Relaxed structures: Sc5CO5

Films of Sc5CO5 with (100) faces were cut to different thicknesses. Each has the bulk's composition, and bare surfaces. Indices refer to the conventional cell of the ordered crystal (C2/m). The in-plane lattice was held at the bulk's, and all atoms relaxed.

The (100) surface of Sc5CO5 (C2/m), 4.7 Å film, relaxed in r2SCAN:
11
Lattice="4.3878 0 0 0 6.2885 0 0 0 16.3795" pbc="T T F"
O 2.194 3.216 6.578
O 2.194 6.139 6.578
Sc 0 0.02 6.737
Sc 0 3.047 6.737
O 0 1.533 8.19
C 0 4.678 8.19
Sc 2.194 4.678 8.19
Sc 0 0.02 9.643
Sc 0 3.047 9.643
O 2.194 3.216 9.801
O 2.194 6.139 9.801

The (100) surface of Sc5CO5 (C2/m), 4.7 Å film, relaxed in PBEsol:
11
Lattice="4.362 0 0 0 6.2494 0 0 0 16.3795" pbc="T T F"
O 2.181 3.198 6.587
O 2.181 6.1 6.587
Sc 0 0.021 6.742
Sc 0 3.027 6.742
O 0 1.524 8.19
C 0 4.649 8.19
Sc 2.181 4.649 8.19
Sc 0 0.021 9.638
Sc 0 3.027 9.638
O 2.181 3.198 9.793
O 2.181 6.1 9.793

The (100) surface of Sc5CO5 (C2/m), 9.4 Å film, relaxed in r2SCAN:
22
Lattice="4.3878 0 0 0 6.2885 0 0 0 21.0968" pbc="T T F"
O 2.194 3.174 6.569
O 2.194 6.169 6.576
Sc 0 3.001 6.744
Sc 0 0.058 6.757
Sc 2.194 4.674 7.966
C 0 4.672 8.087
O 0 1.519 8.185
Sc 0 3.073 9.692
Sc 0 6.243 9.743
O 2.194 3.15 9.912
O 2.194 6.171 9.912
O 0 1.573 11.185
O 0 4.595 11.185
Sc 2.194 1.501 11.354
Sc 2.194 4.671 11.405
O 2.194 6.226 12.912
C 2.194 3.073 13.01
Sc 0 3.071 13.131
Sc 2.194 1.399 14.34
Sc 2.194 4.743 14.353
O 0 1.575 14.521
O 0 4.57 14.528

The (100) surface of Sc5CO5 (C2/m), 9.4 Å film, relaxed in PBEsol:
22
Lattice="4.362 0 0 0 6.2494 0 0 0 21.0968" pbc="T T F"
O 2.181 3.157 6.594
O 2.181 6.131 6.602
Sc 0 0.052 6.788
Sc 0 2.989 6.775
Sc 2.181 4.646 8.008
C 0 4.642 8.112
O 0 1.511 8.201
Sc 0 3.053 9.707
Sc 0 6.204 9.76
O 2.181 3.129 9.903
O 2.181 6.135 9.899
O 0 1.561 11.198
O 0 4.568 11.194
Sc 2.181 1.493 11.337
Sc 2.181 4.643 11.39
O 2.181 6.186 12.896
C 2.181 3.054 12.985
Sc 0 3.05 13.089
Sc 2.181 1.395 14.309
Sc 2.181 4.708 14.322
O 0 1.565 14.495
O 0 4.54 14.502

The (100) surface of Sc5CO5 (C2/m), 14.2 Å film, relaxed in r2SCAN:
33
Lattice="4.3878 0 0 0 6.2885 0 0 0 25.8141" pbc="T T F"
O 2.194 3.179 6.554
O 2.194 6.167 6.564
Sc 0 0.058 6.735
Sc 0 3.002 6.718
Sc 2.194 4.672 7.959
C 0 4.672 8.075
O 0 1.517 8.169
Sc 0 3.072 9.652
Sc 0 6.244 9.717
O 2.194 3.16 9.876
O 2.194 6.165 9.882
O 0 1.579 11.186
O 0 4.582 11.2
Sc 2.194 1.494 11.35
Sc 2.194 4.69 11.419
Sc 0 3.067 12.907
C 2.194 3.067 12.907
O 2.194 6.211 12.907
Sc 2.194 1.444 14.395
Sc 2.194 4.639 14.464
O 0 1.552 14.614
O 0 4.555 14.628
O 2.194 2.974 15.938
O 2.194 6.257 15.932
Sc 0 6.178 16.097
Sc 0 3.062 16.162
O 0 4.616 17.645
C 0 1.461 17.74
Sc 2.194 1.461 17.855
Sc 0 3.132 19.097
Sc 0 6.076 19.079
O 2.194 6.255 19.25
O 2.194 2.955 19.26

The (100) surface of Sc5CO5 (C2/m), 14.2 Å film, relaxed in PBEsol:
33
Lattice="4.362 0 0 0 6.2494 0 0 0 25.8141" pbc="T T F"
O 2.181 3.159 6.596
O 2.181 6.127 6.606
Sc 0 0.052 6.783
Sc 0 2.986 6.767
Sc 2.181 4.643 8.016
C 0 4.641 8.115
O 0 1.507 8.202
Sc 0 3.05 9.688
Sc 0 6.203 9.752
O 2.181 3.138 9.89
O 2.181 6.127 9.889
O 0 1.563 11.212
O 0 4.558 11.22
Sc 2.181 1.483 11.359
Sc 2.181 4.661 11.428
Sc 0 3.048 12.907
C 2.181 3.048 12.907
O 2.181 6.173 12.907
Sc 2.181 1.435 14.387
Sc 2.181 4.613 14.455
O 0 1.538 14.594
O 0 4.533 14.602
O 2.181 2.958 15.924
O 2.181 6.218 15.925
Sc 0 3.046 16.127
Sc 0 6.142 16.062
O 0 4.589 17.612
C 0 1.455 17.699
Sc 2.181 1.453 17.798
Sc 0 3.11 19.047
Sc 0 6.044 19.031
O 2.181 2.937 19.218
O 2.181 6.219 19.208
